Crystal record: Mo3Ag (Immm)

The starting structure is that of Mo (Im-3m), with 1/4 of the Mo replaced by Ag in one ordered arrangement.

The geometry is from r2SCAN (500 eV cutoff) under symmetry constraints. Values from the hybrid HSE06 follow a separate relaxation.

Computing times, on virtual CPUs of a shared AMD EPYC server
Method | k-points | One run
r2SCAN | 11×11×11 | 46 s on 1 CPU
r2SCAN+SOC | 11×11×11 | 52 s on 2 CPUs
HSE06 | 9×9×9 | 39 s on 4 CPUs
One run is the wall time to compute the 4-atom cell from scratch, at fixed geometry with those k-points, plus any analysis of its bands, orbitals and charges, which differs between methods.

The plasma energy is the unscreened one, from the bands' slopes on the Fermi surface, which was sampled on a fine grid of its own, and not on the k-mesh. It is not the plasmon's energy, which is shifted by transitions between bands. Among metals that have been measured, Drude fits to optical data mostly come within 10% of such values for simple and noble metals. They are up to about 40% lower for transition metals and their compounds, and lower still for strongly correlated ones. The mean over directions is a root mean square. The resistivity is only the part that phonons cause in a perfect, ordered crystal, by the Boltzmann equation with harmonic phonons and no thermal expansion. In tests, half of 74 compounds measured 1.1 to 2 times r2SCAN's value, or 1.2 to 2.1 times PBEsol's, in part from their defects. A quarter measured more, carbides often several times as much, and a few about a third less than was computed. With a mean free path under about 3 nm a real metal's resistivity begins to saturate. That is left out, and may be why PBEsol puts titanium's and vanadium's about 25% high. Vanadium's is 60% high in r2SCAN, which makes its coupling too strong. The mean over directions is the inverse of the mean conductivity, and is near a polycrystal's value. HSE06 tends to make a metal's bands too wide and its moments too large, so a GGA is often nearer to measurement.

The crystal is orthorhombic (Immm). Its primitive cell in POSCAR format:
Mo3Ag
1.0
-3.3156 0 0
0 4.4297 0
1.6578 -2.2149 -4.3575
Mo Ag
3 1
Direct
0.2674 0.2674 0.5348
0.7326 0.7326 0.4652
0 0.5 0
0.5 0 0

Method | Formation energy (eV/atom) | Volume per atom (Å³) | Resistivity from phonons at 300 K (mean over directions), in μΩ cm | Drude plasma energy (mean over directions), in eV
r2SCAN | 0.480 | 16.00 | 35.8 | 5.29
HSE06 | 0.549 | 15.82 | n/a | n/a

It has no band gap in r2SCAN, and the states at the Fermi level are mainly Mo d. It has none in HSE06 either.

At 0 K, r2SCAN finds no imaginary vibration in a supercell of 256 atoms. In r2SCAN it is unstable against its elements.